Relaxed structures: In

The outermost plane of In on both faces of a (001) film of In was replaced by Al, Ag or Sn. The film has 5 atoms in its cell. They relaxed, at the in-plane lattice that an earlier step gave it.

A (001) film of In, about 11 Å thick, relaxed in PBEsol (GPAW):
5
Lattice="3.3661 0 0 0 3.3661 0 0 0 22.0353" pbc="T T F"
In 1.683 1.683 6.418
In 0 0 8.715
In 1.683 1.683 11.018
In 0 0 13.32
In 1.683 1.683 15.617

A (001) film of In, about 11 Å thick, with Al for the outermost In, relaxed in PBEsol (GPAW):
5
Lattice="3.3661 0 0 0 3.3661 0 0 0 22.2492" pbc="T T F"
Al 1.683 1.683 6.837
In 0 0 8.779
In 1.683 1.683 11.125
In 0 0 13.47
Al 1.683 1.683 15.413

A (001) film of In, about 11 Å thick, with Ag for the outermost In, relaxed in PBEsol (GPAW):
5
Lattice="3.3661 0 0 0 3.3661 0 0 0 22.2492" pbc="T T F"
Ag 1.683 1.683 7.234
In 0 0 8.792
In 1.683 1.683 11.125
In 0 0 13.457
Ag 1.683 1.683 15.015

A (001) film of In, about 11 Å thick, with Sn for the outermost In, relaxed in PBEsol (GPAW):
5
Lattice="3.3661 0 0 0 3.3661 0 0 0 22.2492" pbc="T T F"
Sn 1.683 1.683 6.649
In 0 0 8.837
In 1.683 1.683 11.125
In 0 0 13.412
Sn 1.683 1.683 15.6
